Relaxed structures: Al3B4N4P3

In Al3B4N4P3, every Al atom was replaced by Ga or In. Each began in the structure of Al3B4N4P3, and the atoms and the lattice relaxed within its symmetry.

Al3B4N4P3 (R3m), unstable to distortion according to a learned potential, relaxed in rev-vdW-DF2 (VASP):
{"group": "R3m", "cell": {"a": 2.961, "c": 59.821}, "sites": [["Al", "3a", 0, 0, 0.4096], ["Al", "3a", 0, 0, 0.576], ["Al", "3a", 0, 0, 0.6998], ["B", "3a", 0, 0, 0.1576], ["B", "3a", 0, 0, 0.2801], ["B", "3a", 0, 0, 0.8693], ["B", "3a", 0, 0, 0.993], ["N", "3a", 0, 0, 0.2539], ["N", "3a", 0, 0, 0.3772], ["N", "3a", 0, 0, 0.5442], ["N", "3a", 0, 0, 0.6675], ["P", "3a", 0, 0, 0.1252], ["P", "3a", 0, 0, 0.8365], ["P", "3a", 0, 0, 0.9601]]}

Ga3B4N4P3 (R3m), unstable to distortion according to a learned potential, relaxed in rev-vdW-DF2 (VASP):
{"group": "R3m", "cell": {"a": 2.987, "c": 61.843}, "sites": [["B", "3a", 0, 0, 0.0087], ["B", "3a", 0, 0, 0.1303], ["B", "3a", 0, 0, 0.7199], ["B", "3a", 0, 0, 0.8403], ["Ga", "3a", 0, 0, 0.3022], ["Ga", "3a", 0, 0, 0.4241], ["Ga", "3a", 0, 0, 0.5912], ["N", "3a", 0, 0, 0.3346], ["N", "3a", 0, 0, 0.4557], ["N", "3a", 0, 0, 0.6238], ["N", "3a", 0, 0, 0.745], ["P", "3a", 0, 0, 0.0405], ["P", "3a", 0, 0, 0.162], ["P", "3a", 0, 0, 0.8717]]}

In3B4N4P3 (R3m), unstable to distortion according to a learned potential, relaxed in rev-vdW-DF2 (VASP):
{"group": "R3m", "cell": {"a": 3.098, "c": 64.853}, "sites": [["B", "3a", 0, 0, 0.1598], ["B", "3a", 0, 0, 0.2809], ["B", "3a", 0, 0, 0.8671], ["B", "3a", 0, 0, 0.9893], ["In", "3a", 0, 0, 0.4136], ["In", "3a", 0, 0, 0.5747], ["In", "3a", 0, 0, 0.6973], ["N", "3a", 0, 0, 0.2575], ["N", "3a", 0, 0, 0.3799], ["N", "3a", 0, 0, 0.541], ["N", "3a", 0, 0, 0.663], ["P", "3a", 0, 0, 0.1297], ["P", "3a", 0, 0, 0.837], ["P", "3a", 0, 0, 0.9593]]}

Ga3B4N4P3 (R3m), held on the lattice of Al3B4N4P3, relaxed in r2SCAN+rVV10 (VASP):
{"group": "R3m", "cell": {"a": 2.951, "c": 59.891}, "sites": [["B", "3a", 0, 0, 0.0075], ["B", "3a", 0, 0, 0.1315], ["B", "3a", 0, 0, 0.7196], ["B", "3a", 0, 0, 0.8425], ["Ga", "3a", 0, 0, 0.3003], ["Ga", "3a", 0, 0, 0.4246], ["Ga", "3a", 0, 0, 0.5887], ["N", "3a", 0, 0, 0.3332], ["N", "3a", 0, 0, 0.4569], ["N", "3a", 0, 0, 0.6216], ["N", "3a", 0, 0, 0.7453], ["P", "3a", 0, 0, 0.0399], ["P", "3a", 0, 0, 0.1639], ["P", "3a", 0, 0, 0.8744]]}

Ga3B4N4P3 (R3m), held on the lattice of Al3B4N4P3, relaxed in rev-vdW-DF2 (VASP):
{"group": "R3m", "cell": {"a": 2.961, "c": 59.828}, "sites": [["B", "3a", 0, 0, 0.1571], ["B", "3a", 0, 0, 0.2804], ["B", "3a", 0, 0, 0.8682], ["B", "3a", 0, 0, 0.9927], ["Ga", "3a", 0, 0, 0.412], ["Ga", "3a", 0, 0, 0.5753], ["Ga", "3a", 0, 0, 0.7], ["N", "3a", 0, 0, 0.2547], ["N", "3a", 0, 0, 0.3787], ["N", "3a", 0, 0, 0.5428], ["N", "3a", 0, 0, 0.6669], ["P", "3a", 0, 0, 0.125], ["P", "3a", 0, 0, 0.8358], ["P", "3a", 0, 0, 0.9602]]}
